Crystal record: MgIrRhAl (F-43m)

The starting structure is a calculated one from the Alexandria database (agm001384777).

The geometry is from r2SCAN (our DFT code, 500 eV cutoff) under symmetry constraints. Values from the hybrid HSE06 (our DFT code) follow a separate relaxation.

Computing times, on virtual CPUs of a shared AMD EPYC server
Method | k-points | One run
r2SCAN (our DFT code) | 11×11×11 | 29 s on 1 CPU
MS1 (VASP) | 11×11×11 | not given
MS2 (GPAW) | 11×11×11 | not given
HSE06 (our DFT code) | 9×9×9 | 38 s on 4 CPUs
One run is the wall time to compute the 4-atom cell from scratch, at fixed geometry with those k-points, plus any analysis of its bands, orbitals and charges, which differs between methods.

The plasma energy is the unscreened one, from the bands' slopes on the Fermi surface, which was sampled on a fine grid of its own, and not on the k-mesh. It is not the plasmon's energy, which is shifted by transitions between bands. Among metals that have been measured, Drude fits to optical data mostly come within 10% of such values for simple and noble metals. They are up to about 40% lower for transition metals and their compounds, and lower still for strongly correlated ones. Spin-orbit coupling can matter with Ir: in tests on metals with 5d elements, it lowered the plasma energy by 5% typically and 17% at most. The resistivity is only the part that phonons cause in a perfect, ordered crystal, by the Boltzmann equation with harmonic phonons and no thermal expansion. In tests, half of 74 compounds measured 1.1 to 2 times r2SCAN's value, or 1.2 to 2.1 times PBEsol's, in part from their defects. A quarter measured more, carbides often several times as much, and a few about a third less than was computed. Spin-orbit coupling is left out, and can matter with Ir: in tests with Ta, W, Re, Ir and Pt, leaving it out put the resistivity 4 to 36% low. HSE06 tends to make a metal's bands too wide and its moments too large, so a GGA is often nearer to measurement.

The crystal is cubic (F-43m). Its primitive cell in JSON:
{"lattice_angstrom": [[0.0, 3.025, 3.025], [3.025, 0.0, 3.025], [3.025, 3.025, 0.0]], "species": ["Mg", "Al", "Rh", "Ir"], "fractional": [[0.0, 0.0, 0.0], [0.5, 0.5, 0.5], [0.75, 0.75, 0.75], [0.25, 0.25, 0.25]]}

At 0 K, r2SCAN finds no imaginary vibration in a supercell of 256 atoms.

Property | Method and value
Formation energy (eV/atom) | r2SCAN gives −0.830, HSE06 gives −0.960
Volume per atom (Å³) | r2SCAN gives 13.84, HSE06 gives 13.73
Resistivity from phonons at 300 K (mean over directions), in μΩ cm | r2SCAN gives 2.38
Drude plasma energy (mean over directions), in eV | r2SCAN gives 6.80

It has no band gap in r2SCAN, and the states at the Fermi level are mainly Ir d and Rh d. It has none in HSE06 either.